Orthorhombic CuFeMnO4 from first principles

The starting structure is that of CuMnVO4 (Cmcm), with V replaced by Fe.

Method
VASP relaxed the atoms and the lattice in PBE+U, with PBE PAW potentials (O, Mn_pv, Fe_pv, Cu), a 520 eV cutoff, Gaussian smearing of 0.05 eV, U = 3.9 eV on Mn d, U = 5.3 eV on Fe d and 5×5×4 k-points along the computed cell's own vectors. r2SCAN was run once at that geometry, with no U, from the same starting spins. The spins are collinear and spin–orbit coupling is left out, so no moment has an orbital part. An atom's moment is the part within a sphere round it, so the atoms' moments needn't add up to the cell's. In a test, such moments on V to Ni lay typically 0.2 to 0.4 μB from measured ordered moments. In a test, a search of spin orders like the one below ended with antiparallel spins for three in four known antiferromagnets, and with parallel ones for seven in eight ferromagnets.

Computing times, on virtual CPUs of a shared server
Method | k-points | Work | Runs | Total CPU time
PBE+U (VASP) | 5×5×4 | 1 cell of 14 atoms, relaxed | 9 | 88 min
r2SCAN (VASP) | 5×5×4 | 1 cell of 14 atoms, fixed geometry | 1 | 23 min
A total includes any relaxation, mostly from another method's geometry, and further runs for band edges, spin states, other properties or references, whose cells and meshes can differ.

A machine-learned potential finds that the relaxed structure, once disturbed, distorts and gains about 43 meV per atom or more. In a metal, r2SCAN tends to overstate moments. The PBE+U formation energy is against the pure elements, each relaxed by the same method but with no U on Mn or Fe. It includes the fitted corrections of Wang et al. (2021) that the Materials Project uses: −0.687 eV for each O, −1.668 eV for each Mn and −2.256 eV for each Fe. In a test on known compounds, such values lay typically 0.05 eV per atom from measured enthalpies, and over 0.18 in one case of ten. It doesn't show whether the crystal is stable against other compounds.

Structure
The crystal is orthorhombic, Cmcm (No. 63), with a = 5.649 Å, b = 8.824 Å, c = 6.229 Å. These and the sites are of the conventional cell, and the computed one has 14 atoms.

Element | Site | Position | Spin moment in PBE+U (μB) | Spin moment in r2SCAN (μB)
O | 8f | 0, 0.2150, 0.0059 | 0.23 | 0.23
O | 8g | 0.2527, 0.4950, 1/4 | 0.24 | 0.22
Mn | 4a | 0, 0, 0 | −3.69 | −3.37
Fe | 4c | 0, 0.3385, 1/4 | 4.15 | 3.90
Cu | 4c | 0, 0.6561, 1/4 | 0.52 | 0.48

Results
Net spin moment of the 14-atom cell: PBE+U gives 3.99 μB, r2SCAN gives 4.00 μB
Formation energy: PBE+U gives −1.453 eV/atom
Volume: PBE+U gives 11.09 Å³ per atom

In PBE+U the state given has antiparallel spins that don't cancel, and no gap or one of under 0.1 eV. Its spins started with sizes of 5 μB on Mn, 5 μB on Fe and 1 μB on Cu. The crystal was first relaxed from a start with parallel spins, and two other patterns of signs were then tried at that geometry. The lower lay 32 meV per atom of Cu, Fe or Mn below the first state, so it was relaxed in its turn and is the one given. The first had antiparallel spins that don't cancel, with a net moment of 16.00 μB for this cell. An order that wasn't tried may lie lower. The relaxation kept the symmetry of the atoms and their starting spins. Any distortions of under 0.02 Å were then averaged out.